Relaxed structures: InMgSb

Biaxial strain was applied to InMgSb in the (0001) plane. Positive strain is tensile. Indices refer to the conventional cell of the ordered crystal (R3m). The atoms and the rest of the lattice relaxed, so that the only stress is the imposed one.

InMgSb (R3m), -1.2% biaxial strain in the (0001) plane, relaxed in r2SCAN (VASP):
{"group": "R3m", "cell": {"a": 4.393, "c": 29.456}, "sites": [["In", "3a", 0, 0, 0.1682], ["In", "3a", 0, 0, 0.998], ["Mg", "3a", 0, 0, 0.2737], ["Mg", "3a", 0, 0, 0.7678], ["Sb", "3a", 0, 0, 0.3836], ["Sb", "3a", 0, 0, 0.5577]]}

InMgSb (R3m), -1.2% biaxial strain in the (0001) plane, relaxed in PBEsol (VASP):
{"group": "R3m", "cell": {"a": 4.383, "c": 28.888}, "sites": [["In", "3a", 0, 0, 0.0024], ["In", "3a", 0, 0, 0.8331], ["Mg", "3a", 0, 0, 0.2306], ["Mg", "3a", 0, 0, 0.726], ["Sb", "3a", 0, 0, 0.4431], ["Sb", "3a", 0, 0, 0.6159]]}

InMgSb (R3m), -2.4% biaxial strain in the (0001) plane, relaxed in r2SCAN (VASP):
{"group": "R3m", "cell": {"a": 4.34, "c": 29.841}, "sites": [["In", "3a", 0, 0, 0.0014], ["In", "3a", 0, 0, 0.8318], ["Mg", "3a", 0, 0, 0.2316], ["Mg", "3a", 0, 0, 0.7267], ["Sb", "3a", 0, 0, 0.4434], ["Sb", "3a", 0, 0, 0.6162]]}

InMgSb (R3m), -2.4% biaxial strain in the (0001) plane, relaxed in PBEsol (VASP):
{"group": "R3m", "cell": {"a": 4.329, "c": 29.31}, "sites": [["In", "3a", 0, 0, 0.1671], ["In", "3a", 0, 0, 0.9981], ["Mg", "3a", 0, 0, 0.2737], ["Mg", "3a", 0, 0, 0.7699], ["Sb", "3a", 0, 0, 0.3841], ["Sb", "3a", 0, 0, 0.556]]}

InMgSb (R3m), -3.6% biaxial strain in the (0001) plane, relaxed in r2SCAN (VASP):
{"group": "R3m", "cell": {"a": 4.286, "c": 30.294}, "sites": [["In", "3a", 0, 0, 0.1683], ["In", "3a", 0, 0, 0.9993], ["Mg", "3a", 0, 0, 0.2728], ["Mg", "3a", 0, 0, 0.7688], ["Sb", "3a", 0, 0, 0.3842], ["Sb", "3a", 0, 0, 0.5555]]}

InMgSb (R3m), -3.6% biaxial strain in the (0001) plane, relaxed in PBEsol (VASP):
{"group": "R3m", "cell": {"a": 4.276, "c": 29.727}, "sites": [["In", "3a", 0, 0, 0.0014], ["In", "3a", 0, 0, 0.8328], ["Mg", "3a", 0, 0, 0.2297], ["Mg", "3a", 0, 0, 0.7266], ["Sb", "3a", 0, 0, 0.4448], ["Sb", "3a", 0, 0, 0.6157]]}

InMgSb (R3m), -3.6% biaxial strain in the (0001) plane, other dimensions held, relaxed in r2SCAN (VASP):
{"group": "R3m", "cell": {"a": 4.286, "c": 29.082}, "sites": [["In", "3a", 0, 0, 0.1671], ["In", "3a", 0, 0, 0.9979], ["Mg", "3a", 0, 0, 0.2738], ["Mg", "3a", 0, 0, 0.7697], ["Sb", "3a", 0, 0, 0.3842], ["Sb", "3a", 0, 0, 0.5563]]}

InMgSb (R3m), -3.6% biaxial strain in the (0001) plane, other dimensions held, relaxed in PBEsol (VASP):
{"group": "R3m", "cell": {"a": 4.276, "c": 28.456}, "sites": [["In", "3a", 0, 0, 0.0028], ["In", "3a", 0, 0, 0.8342], ["Mg", "3a", 0, 0, 0.229], ["Mg", "3a", 0, 0, 0.7258], ["Sb", "3a", 0, 0, 0.4441], ["Sb", "3a", 0, 0, 0.6153]]}
